Trigonal PtAgCu5Al from first principles

The starting structure is that of Cu3Al (Fm-3m), with 1/2 of the Al replaced by Pt and 1/6 of the Cu replaced by Ag in one ordered arrangement.

Structure relaxed by r2SCAN in our DFT code. Relaxed separately: PBEsol (our DFT code) and the machine-learned potential PET-OMat-S.

Computing times, on virtual CPUs of a shared AMD EPYC server
Method | k-points | One run
r2SCAN (our DFT code) | 10×10×10 | 2.4 min on 1 CPU
r2SCAN (VASP) | 10×10×10 | not given
PBEsol (our DFT code) | 10×10×10 | 1.7 min on 1 CPU
MS-B86bl (VASP) | 10×10×10 | not given
HSE06 (our DFT code) | 10×10×10 | 75 s on 16 CPUs
PET-OMat-S | n/a | under 1 s on 1 CPU
One run is the wall time to compute the 8-atom cell from scratch, at fixed geometry with those k-points, plus any analysis of its bands, orbitals and charges, which differs between methods.

The density of states is a broadened average over interpolated bands, and can be 20% or more from the value at the Fermi level itself.

Property | Method and value
Formation energy (eV/atom) | r2SCAN gives −0.084, PBEsol gives −0.082, PET-OMat-S gives −0.083
Volume per atom (Å³) | r2SCAN gives 13.04, PBEsol gives 12.86, PET-OMat-S gives 13.42
Density of states at E_F (states/eV per atom) | r2SCAN gives 0.33, PBEsol gives 0.35
Highest phonon at Γ (cm⁻¹) | PBEsol gives 277, PET-OMat-S gives 259

It has no band gap in r2SCAN. It has none in HSE06 either.

At 0 K, PBEsol finds almost no stiffness against one strain.

{"space_group": "R3m (No. 160, hexagonal axes)", "abc_angstrom": [4.175, 4.175, 20.738], "angles": [90, 90, 120], "sites": [["Al", "3a", 0, 0, 0.0005], ["Cu", "3a", 0, 0, 0.6315], ["Cu", "3a", 0, 0, 0.8727], ["Cu", "3a", 0, 0, 0.7512], ["Cu", "3a", 0, 0, 0.1193], ["Cu", "3a", 0, 0, 0.3761], ["Ag", "3a", 0, 0, 0.2498], ["Pt", "3a", 0, 0, 0.499]]}